Relaxed structures: Al2NP

Hydrostatic pressure was applied to Al2NP. The atoms and the lattice relaxed at each pressure.

Al2NP (Pmn21), relaxed in LDA (Quantum ESPRESSO):
{"group": "Pmn2_1", "cell": {"a": 3.395, "b": 6.151, "c": 5.469}, "sites": [["Al", "2a", 0, 0.0434, 0.9637], ["Al", "2a", 0, 0.3713, 0.5434], ["N", "2a", 0, 0.0676, 0.6097], ["P", "2a", 0, 0.3943, 0.1232]]}

Al2NP (Pmn21), relaxed in MS-B86bl (VASP):
{"group": "Pmn2_1", "cell": {"a": 3.45, "b": 6.201, "c": 5.561}, "sites": [["Al", "2a", 0, 0.0454, 0.9642], ["Al", "2a", 0, 0.3715, 0.5409], ["N", "2a", 0, 0.0679, 0.6106], ["P", "2a", 0, 0.3965, 0.1243]]}

Al2NP (Pmn21), relaxed in MS2 (VASP):
{"group": "Pmn2_1", "cell": {"a": 3.425, "b": 6.155, "c": 5.532}, "sites": [["Al", "2a", 0, 0.0459, 0.964], ["Al", "2a", 0, 0.3707, 0.5404], ["N", "2a", 0, 0.0673, 0.6107], ["P", "2a", 0, 0.397, 0.1249]]}

Al2NP (Pmn21), relaxed in PBEsol+D3 (SIESTA):
{"group": "Pmn2_1", "cell": {"a": 3.418, "b": 6.193, "c": 5.507}, "sites": [["Al", "2a", 0, 0.0429, 0.9637], ["Al", "2a", 0, 0.3721, 0.5436], ["N", "2a", 0, 0.0674, 0.6096], ["P", "2a", 0, 0.3934, 0.1231]]}

Al2NP (Pmn21), at 3 GPa, relaxed in r2SCAN (VASP):
{"group": "Pmn2_1", "cell": {"a": 3.396, "b": 6.141, "c": 5.478}, "sites": [["Al", "2a", 0, 0.0447, 0.9646], ["Al", "2a", 0, 0.3715, 0.5417], ["N", "2a", 0, 0.0683, 0.6103], ["P", "2a", 0, 0.3951, 0.1234]]}

Al2NP (Pmn21), at 3 GPa, relaxed in PBEsol (VASP):
{"group": "Pmn2_1", "cell": {"a": 3.391, "b": 6.167, "c": 5.438}, "sites": [["Al", "2a", 0, 0.0412, 0.9629], ["Al", "2a", 0, 0.3718, 0.5468], ["N", "2a", 0, 0.0676, 0.6084], ["P", "2a", 0, 0.3919, 0.1219]]}

Al2NP (Pmn21), at 3 GPa, relaxed in LDA (Quantum ESPRESSO):
{"group": "Pmn2_1", "cell": {"a": 3.367, "b": 6.124, "c": 5.411}, "sites": [["Al", "2a", 0, 0.0422, 0.9634], ["Al", "2a", 0, 0.3712, 0.5456], ["N", "2a", 0, 0.0671, 0.6089], ["P", "2a", 0, 0.3929, 0.1222]]}

Al2NP (Pmn21), at 3 GPa, relaxed in MS-B86bl (VASP):
{"group": "Pmn2_1", "cell": {"a": 3.419, "b": 6.171, "c": 5.5}, "sites": [["Al", "2a", 0, 0.0442, 0.9638], ["Al", "2a", 0, 0.3713, 0.543], ["N", "2a", 0, 0.0672, 0.6098], ["P", "2a", 0, 0.3951, 0.1234]]}

Al2NP (Pmn21), at 3 GPa, relaxed in MS2 (VASP):
{"group": "Pmn2_1", "cell": {"a": 3.395, "b": 6.125, "c": 5.478}, "sites": [["Al", "2a", 0, 0.0448, 0.9636], ["Al", "2a", 0, 0.3705, 0.5422], ["N", "2a", 0, 0.0666, 0.61], ["P", "2a", 0, 0.3957, 0.1242]]}

Al2NP (Pmn21), at 3 GPa, relaxed in PBEsol+D3 (SIESTA):
{"group": "Pmn2_1", "cell": {"a": 3.388, "b": 6.165, "c": 5.441}, "sites": [["Al", "2a", 0, 0.0415, 0.9633], ["Al", "2a", 0, 0.3719, 0.5462], ["N", "2a", 0, 0.0668, 0.6086], ["P", "2a", 0, 0.3919, 0.1219]]}

Al2NP (Pmn21), at 6 GPa, relaxed in r2SCAN (VASP):
{"group": "Pmn2_1", "cell": {"a": 3.37, "b": 6.116, "c": 5.424}, "sites": [["Al", "2a", 0, 0.0437, 0.9644], ["Al", "2a", 0, 0.3714, 0.5436], ["N", "2a", 0, 0.0678, 0.6096], ["P", "2a", 0, 0.394, 0.1224]]}

Al2NP (Pmn21), at 6 GPa, relaxed in PBEsol (VASP):
{"group": "Pmn2_1", "cell": {"a": 3.364, "b": 6.144, "c": 5.378}, "sites": [["Al", "2a", 0, 0.0398, 0.9624], ["Al", "2a", 0, 0.3719, 0.5496], ["N", "2a", 0, 0.0673, 0.6073], ["P", "2a", 0, 0.3903, 0.1207]]}

Al2NP (Pmn21), at 6 GPa, relaxed in LDA (Quantum ESPRESSO):
{"group": "Pmn2_1", "cell": {"a": 3.342, "b": 6.1, "c": 5.355}, "sites": [["Al", "2a", 0, 0.0409, 0.9629], ["Al", "2a", 0, 0.3712, 0.548], ["N", "2a", 0, 0.0667, 0.6079], ["P", "2a", 0, 0.3915, 0.1212]]}

Al2NP (Pmn21), at 6 GPa, relaxed in MS-B86bl (VASP):
{"group": "Pmn2_1", "cell": {"a": 3.391, "b": 6.144, "c": 5.444}, "sites": [["Al", "2a", 0, 0.0429, 0.9632], ["Al", "2a", 0, 0.3712, 0.5453], ["N", "2a", 0, 0.0667, 0.6089], ["P", "2a", 0, 0.3937, 0.1226]]}

Al2NP (Pmn21), at 6 GPa, relaxed in MS2 (VASP):
{"group": "Pmn2_1", "cell": {"a": 3.369, "b": 6.099, "c": 5.426}, "sites": [["Al", "2a", 0, 0.0437, 0.963], ["Al", "2a", 0, 0.3703, 0.5442], ["N", "2a", 0, 0.0661, 0.6093], ["P", "2a", 0, 0.3944, 0.1235]]}

Al2NP (Pmn21), at 6 GPa, relaxed in PBEsol+D3 (SIESTA):
{"group": "Pmn2_1", "cell": {"a": 3.363, "b": 6.141, "c": 5.377}, "sites": [["Al", "2a", 0, 0.0401, 0.9628], ["Al", "2a", 0, 0.3718, 0.5491], ["N", "2a", 0, 0.0664, 0.6074], ["P", "2a", 0, 0.3904, 0.1206]]}

Al2NP (Pmn21), at 12 GPa, relaxed in r2SCAN (VASP):
{"group": "Pmn2_1", "cell": {"a": 3.325, "b": 6.077, "c": 5.318}, "sites": [["Al", "2a", 0, 0.0418, 0.9639], ["Al", "2a", 0, 0.3711, 0.5481], ["N", "2a", 0, 0.067, 0.6078], ["P", "2a", 0, 0.3917, 0.1202]]}

Al2NP (Pmn21), at 12 GPa, relaxed in PBEsol (VASP):
{"group": "Pmn2_1", "cell": {"a": 3.303, "b": 6.154, "c": 5.224}, "sites": [["Al", "2a", 0, 0.0369, 0.9618], ["Al", "2a", 0, 0.3707, 0.5586], ["N", "2a", 0, 0.0673, 0.6037], ["P", "2a", 0, 0.3861, 0.1159]]}

Al2NP (Pmn21), at 12 GPa, relaxed in LDA (Quantum ESPRESSO):
{"group": "Pmn2_1", "cell": {"a": 3.281, "b": 6.105, "c": 5.217}, "sites": [["Al", "2a", 0, 0.0385, 0.9625], ["Al", "2a", 0, 0.3699, 0.5555], ["N", "2a", 0, 0.0665, 0.6049], ["P", "2a", 0, 0.3876, 0.1171]]}

Al2NP (Pmn21), at 12 GPa, relaxed in MS-B86bl (VASP):
{"group": "Pmn2_1", "cell": {"a": 3.344, "b": 6.101, "c": 5.333}, "sites": [["Al", "2a", 0, 0.0407, 0.9625], ["Al", "2a", 0, 0.3709, 0.5502], ["N", "2a", 0, 0.0659, 0.6068], ["P", "2a", 0, 0.3912, 0.1204]]}

Al2NP (Pmn21), at 12 GPa, relaxed in MS2 (VASP):
{"group": "Pmn2_1", "cell": {"a": 3.324, "b": 6.055, "c": 5.328}, "sites": [["Al", "2a", 0, 0.0418, 0.9625], ["Al", "2a", 0, 0.3699, 0.5481], ["N", "2a", 0, 0.0651, 0.6077], ["P", "2a", 0, 0.3923, 0.1217]]}

Al2NP (Pmn21), at 12 GPa, relaxed in PBEsol+D3 (SIESTA):
{"group": "Pmn2_1", "cell": {"a": 3.27, "b": 6.253, "c": 5.14}, "sites": [["Al", "2a", 0, 0.0364, 0.9628], ["Al", "2a", 0, 0.3682, 0.5655], ["N", "2a", 0, 0.0674, 0.6012], ["P", "2a", 0, 0.3835, 0.1105]]}
